Triclinic Mn2Fe7Co from first principles

This crystal was built from MnFe4 (C2/m; itself made from Fe by substitution) by replacing 12.5% of the Fe by Co in an ordered pattern.

Method
Structure relaxed by PBEsol in the program VASP. Relaxed separately: the machine-learned potential MACE-MPA-0.

Computing times, on virtual CPUs of a shared Intel Xeon server
Method | k-points | One run
PBEsol (VASP) | 7×8×5 | 3.8 min on 16 CPUs
MACE-MPA-0 | n/a | under 1 s on 1 CPU
One run is the wall time to compute the 10-atom cell from scratch, at fixed geometry with those k-points, plus any analysis of its bands, orbitals and charges, which differs between methods.

The formation energy's elemental references include antiferromagnetic fcc Mn. The spins were started parallel, and another order may lie lower.

Structure
data_Mn2Fe7Co
_symmetry_space_group_name_H-M 'P1'
_symmetry_Int_Tables_number 1
_cell_length_a 4.617
_cell_length_b 4.618
_cell_length_c 6.087
_cell_angle_alpha 78.03
_cell_angle_beta 69.75
_cell_angle_gamma 62.56
loop_
_atom_site_label
_atom_site_fract_x
_atom_site_fract_y
_atom_site_fract_z
Mn1 0.2504 0.2494 0
Mn2 0.7485 0.751 0.0015
Co1 0.7489 0.951 0.6002
Fe1 0.2485 0.4509 0.6014
Fe2 0.2501 0.8493 0.8009
Fe3 0.75 0.3501 0.8003
Fe4 0.7502 0.1507 0.1983
Fe5 0.2496 0.6507 0.1991
Fe6 0.2516 0.0489 0.3992
Fe7 0.7521 0.5482 0.3991

Properties
Property | Method and value
Formation energy (eV/atom) | PBEsol gives 0.043, MACE-MPA-0 gives 0.045
Spin moment per atom (μB) | PBEsol gives 1.87
Volume per atom (Å³) | PBEsol gives 10.79, MACE-MPA-0 gives 11.58
Bulk modulus (GPa) | MACE-MPA-0 gives 148

It has no band gap in PBEsol, and the states at the Fermi level are mainly Fe d and Mn d.

Stability
At 0 K, MACE-MPA-0 finds no imaginary vibration in a supercell of 80 atoms. In PBEsol it is unstable against its elements.